Computed properties of Sc4P3Te (P63/mmc)

The starting structure is a calculated one from the Alexandria database (agm006050060).

Method
r2SCAN: meta-GGA DFT (our DFT code), gave the structure
PBEsol: plane-wave DFT (our DFT code), relaxed for itself
PET-OMat-S: machine-learned potential, relaxed for itself
HSE06: hybrid DFT (our DFT code), relaxed for itself

Computing times, on virtual CPUs of a shared AMD EPYC server
Method | k-points | One run
r2SCAN (our DFT code) | 9×9×1 | 23 s on 1 CPU
r2SCAN (VASP) | 9×9×1 | not given
PBEsol (our DFT code) | 9×9×1 | 26 s on 1 CPU
TASK (VASP) | 9×9×1 | not given
r2SCAN+SOC (our DFT code) | 9×9×1 | 1.7 min on 2 CPUs
HSE06 (our DFT code) | 9×9×1 | 1.7 min on 8 CPUs
PET-OMat-S | n/a | under 1 s on 1 CPU
One run is the wall time to compute the 16-atom cell from scratch, at fixed geometry with those k-points, plus any analysis of its bands, orbitals and charges, which differs between methods.

The formation energy's elemental references include orthorhombic P. HSE06 tends to make a metal's bands too wide and its moments too large, so a GGA is often nearer to measurement. The density of states is a broadened average over interpolated bands, and can be 20% or more from the value at the Fermi level itself.

Structure
The crystal is hexagonal (P63/mmc). Its primitive cell in extended XYZ format, in Å:
16
Lattice="3.8453 0 0 -1.9226 3.3301 0 0 0 25.3233" pbc="T T T"
P 0 0 0
P 0 0 12.662
P 0 2.22 15.676
P 1.923 1.11 9.647
P 1.923 1.11 3.015
P 0 2.22 22.309
Sc 0 0 4.355
Sc 0 0 20.968
Sc 0 0 17.017
Sc 0 0 8.306
Sc 0 2.22 1.454
Sc 1.923 1.11 23.869
Sc 1.923 1.11 14.116
Sc 0 2.22 11.208
Te 0 2.22 6.331
Te 1.923 1.11 18.992

Stability
At 0 K, PBEsol finds no imaginary vibration at the zone centre.

Properties
Property | Method and value
Formation energy (eV/atom) | r2SCAN gives −1.685, PBEsol gives −1.541, PET-OMat-S gives −1.480, HSE06 gives −1.680
Bulk modulus (GPa) | PBEsol gives 95, PET-OMat-S gives 86, HSE06 gives 95
Density of states within 0.4 eV of E_F (states/eV per atom) | r2SCAN gives 0.27, PBEsol gives 0.26, HSE06 gives 0.22
Shear modulus (GPa) | PBEsol gives 62, PET-OMat-S gives 56, HSE06 gives 65